Relaxed structures: ScTaO4

Biaxial strain was applied to ScTaO4 in the (001) plane. Positive strain is tensile. The atoms and the rest of the lattice relaxed, so that the only stress is the imposed one.

ScTaO4 (C2/c), relaxed in HSE06:
{"group": "C2/c", "cell": {"a": 6.754, "b": 10.629, "c": 4.918, "beta": 131.63}, "sites": [["O", "8f", 0.1751, 0.2889, 0.6699], ["O", "8f", 0.2463, 0.4657, 0.2409], ["Sc", "4e", 0, 0.136, 0.25], ["Ta", "4e", 0, 0.3971, 0.75]]}

ScTaO4 (C2/c), -1.2% biaxial strain in the (001) plane, relaxed in HSE06:
{"group": "C2/c", "cell": {"a": 6.675, "b": 10.508, "c": 4.929, "beta": 131.06}, "sites": [["O", "8f", 0.1726, 0.2869, 0.6663], ["O", "8f", 0.2485, 0.4671, 0.2364], ["Sc", "4e", 0, 0.1343, 0.25], ["Ta", "4e", 0, 0.3975, 0.75]]}

ScTaO4 (C2/c), -1.2% biaxial strain in the (001) plane, relaxed in PBEsol:
{"group": "C2/c", "cell": {"a": 6.655, "b": 10.413, "c": 4.93, "beta": 131.09}, "sites": [["O", "8f", 0.1723, 0.2842, 0.165], ["O", "8f", 0.2493, 0.0314, 0.2648], ["Sc", "4e", 0, 0.1335, 0.75], ["Ta", "4e", 0, 0.3967, 0.25]]}

ScTaO4 (C2/c), -1.2% biaxial strain in the (001) plane, relaxed in r2SCAN:
{"group": "C2/c", "cell": {"a": 6.683, "b": 10.477, "c": 4.94, "beta": 131.12}, "sites": [["O", "8f", 0.1728, 0.2856, 0.6663], ["O", "8f", 0.2499, 0.0324, 0.7661], ["Sc", "4e", 0, 0.1329, 0.25], ["Ta", "4e", 0, 0.3964, 0.75]]}

ScTaO4 (C2/c), -2.4% biaxial strain in the (001) plane, relaxed in HSE06:
{"group": "C2/c", "cell": {"a": 6.594, "b": 10.38, "c": 4.942, "beta": 130.45}, "sites": [["O", "8f", 0.1692, 0.2848, 0.662], ["O", "8f", 0.2498, 0.0318, 0.7669], ["Sc", "4e", 0, 0.1337, 0.25], ["Ta", "4e", 0, 0.3986, 0.75]]}

ScTaO4 (C2/c), -2.4% biaxial strain in the (001) plane, relaxed in PBEsol:
{"group": "C2/c", "cell": {"a": 6.574, "b": 10.287, "c": 4.945, "beta": 130.45}, "sites": [["O", "8f", 0.1682, 0.2823, 0.6602], ["O", "8f", 0.2478, 0.0306, 0.7672], ["Sc", "4e", 0, 0.1334, 0.25], ["Ta", "4e", 0, 0.3983, 0.75]]}

ScTaO4 (C2/c), -2.4% biaxial strain in the (001) plane, relaxed in r2SCAN:
{"group": "C2/c", "cell": {"a": 6.602, "b": 10.35, "c": 4.953, "beta": 130.48}, "sites": [["O", "8f", 0.1692, 0.2837, 0.6619], ["O", "8f", 0.2487, 0.0316, 0.7682], ["Sc", "4e", 0, 0.1328, 0.25], ["Ta", "4e", 0, 0.3978, 0.75]]}

ScTaO4 (C2/c), -3.6% biaxial strain in the (001) plane, relaxed in HSE06:
{"group": "C2/c", "cell": {"a": 6.513, "b": 10.252, "c": 4.959, "beta": 129.8}, "sites": [["O", "8f", 0.165, 0.2828, 0.1571], ["O", "8f", 0.2485, 0.0309, 0.2697], ["Sc", "4e", 0, 0.1339, 0.75], ["Ta", "4e", 0, 0.4, 0.25]]}

ScTaO4 (C2/c), -3.6% biaxial strain in the (001) plane, relaxed in PBEsol:
{"group": "C2/c", "cell": {"a": 6.493, "b": 10.16, "c": 4.964, "beta": 129.78}, "sites": [["O", "8f", 0.1635, 0.2806, 0.6546], ["O", "8f", 0.2465, 0.0302, 0.769], ["Sc", "4e", 0, 0.1337, 0.25], ["Ta", "4e", 0, 0.4001, 0.75]]}

ScTaO4 (C2/c), -3.6% biaxial strain in the (001) plane, relaxed in r2SCAN:
{"group": "C2/c", "cell": {"a": 6.52, "b": 10.222, "c": 4.97, "beta": 129.82}, "sites": [["O", "8f", 0.1647, 0.2819, 0.1567], ["O", "8f", 0.2476, 0.0309, 0.2701], ["Sc", "4e", 0, 0.1332, 0.75], ["Ta", "4e", 0, 0.3995, 0.25]]}

ScTaO4 (C2/c), -3.6% biaxial strain in the (001) plane, other dimensions held, relaxed in HSE06:
{"group": "C2/c", "cell": {"a": 6.513, "b": 10.252, "c": 4.839, "beta": 130.6}, "sites": [["O", "8f", 0.1762, 0.2811, 0.6702], ["O", "8f", 0.2491, 0.0306, 0.7649], ["Sc", "4e", 0, 0.1323, 0.25], ["Ta", "4e", 0, 0.3955, 0.75]]}

ScTaO4 (C2/c), -3.6% biaxial strain in the (001) plane, other dimensions held, relaxed in PBEsol:
{"group": "C2/c", "cell": {"a": 6.493, "b": 10.16, "c": 4.841, "beta": 130.66}, "sites": [["O", "8f", 0.1787, 0.2783, 0.1728], ["O", "8f", 0.2475, 0.0296, 0.2654], ["Sc", "4e", 0, 0.1316, 0.75], ["Ta", "4e", 0, 0.3944, 0.25]]}

ScTaO4 (C2/c), -3.6% biaxial strain in the (001) plane, other dimensions held, relaxed in r2SCAN:
{"group": "C2/c", "cell": {"a": 6.52, "b": 10.222, "c": 4.853, "beta": 130.68}, "sites": [["O", "8f", 0.1771, 0.2801, 0.1712], ["O", "8f", 0.2482, 0.0305, 0.2662], ["Sc", "4e", 0, 0.1315, 0.75], ["Ta", "4e", 0, 0.3947, 0.25]]}
